Relaxed structures: ZrSeTe

A uniaxial stress strained ZrSeTe along [100]. Positive strain is tensile. Indices refer to the conventional cell of the ordered crystal (C2/m). The atoms and the rest of the lattice relaxed, so that the only stress is the imposed one.

ZrSeTe (C2/m), -1.6% uniaxial strain along [100], relaxed in r2SCAN+rVV10:
{"group": "C2/m", "cell": {"a": 14.275, "b": 3.904, "c": 6.724, "beta": 114.93}, "sites": [["Se", "4i", 0.1325, 0.5, 0.3069], ["Te", "4i", 0.1107, 0, 0.7944], ["Zr", "4i", 0.2497, 0, 0.2589]]}

ZrSeTe (C2/m), -1.6% uniaxial strain along [100], relaxed in rVV10:
{"group": "C2/m", "cell": {"a": 14.3, "b": 3.932, "c": 6.774, "beta": 115.11}, "sites": [["Se", "4i", 0.1299, 0.5, 0.3043], ["Te", "4i", 0.1084, 0, 0.7923], ["Zr", "4i", 0.2495, 0, 0.259]]}

ZrSeTe (C2/m), -0.8% uniaxial strain along [100], relaxed in r2SCAN+rVV10:
{"group": "C2/m", "cell": {"a": 14.39, "b": 3.899, "c": 6.73, "beta": 115.33}, "sites": [["Se", "4i", 0.1328, 0.5, 0.3051], ["Te", "4i", 0.1113, 0, 0.7925], ["Zr", "4i", 0.2497, 0, 0.2589]]}

ZrSeTe (C2/m), -0.8% uniaxial strain along [100], relaxed in rVV10:
{"group": "C2/m", "cell": {"a": 14.417, "b": 3.925, "c": 6.778, "beta": 115.5}, "sites": [["Se", "4i", 0.1302, 0.5, 0.3026], ["Te", "4i", 0.1089, 0, 0.7904], ["Zr", "4i", 0.2495, 0, 0.2591]]}

ZrSeTe (C2/m), +0.8% uniaxial strain along [100], relaxed in r2SCAN+rVV10:
{"group": "C2/m", "cell": {"a": 14.622, "b": 3.891, "c": 6.738, "beta": 115.98}, "sites": [["Se", "4i", 0.1337, 0.5, 0.3023], ["Te", "4i", 0.1125, 0, 0.7894], ["Zr", "4i", 0.2497, 0, 0.259]]}

ZrSeTe (C2/m), +0.8% uniaxial strain along [100], relaxed in rVV10:
{"group": "C2/m", "cell": {"a": 14.649, "b": 3.914, "c": 6.787, "beta": 116.2}, "sites": [["Se", "4i", 0.1309, 0.5, 0.2993], ["Te", "4i", 0.1101, 0, 0.7871], ["Zr", "4i", 0.2495, 0, 0.2592]]}

ZrSeTe (C2/m), +1.6% uniaxial strain along [100], relaxed in r2SCAN+rVV10:
{"group": "C2/m", "cell": {"a": 14.738, "b": 3.887, "c": 6.742, "beta": 116.26}, "sites": [["Se", "4i", 0.1342, 0.5, 0.301], ["Te", "4i", 0.1132, 0, 0.7881], ["Zr", "4i", 0.2497, 0, 0.259]]}

ZrSeTe (C2/m), +1.6% uniaxial strain along [100], relaxed in rVV10:
{"group": "C2/m", "cell": {"a": 14.765, "b": 3.909, "c": 6.791, "beta": 116.51}, "sites": [["Se", "4i", 0.1314, 0.5, 0.2979], ["Te", "4i", 0.1107, 0, 0.7856], ["Zr", "4i", 0.2495, 0, 0.2593]]}

ZrSeTe (C2/m), +1.6% uniaxial strain along [100], other dimensions held, relaxed in r2SCAN+rVV10:
{"group": "C2/m", "cell": {"a": 14.738, "b": 3.894, "c": 6.754, "beta": 116.06}, "sites": [["Se", "4i", 0.1347, 0.5, 0.3024], ["Te", "4i", 0.1136, 0, 0.7895], ["Zr", "4i", 0.2497, 0, 0.259]]}

ZrSeTe (C2/m), +1.6% uniaxial strain along [100], other dimensions held, relaxed in rVV10:
{"group": "C2/m", "cell": {"a": 14.765, "b": 3.919, "c": 6.804, "beta": 116.25}, "sites": [["Se", "4i", 0.132, 0.5, 0.2997], ["Te", "4i", 0.1111, 0, 0.7872], ["Zr", "4i", 0.2495, 0, 0.2592]]}
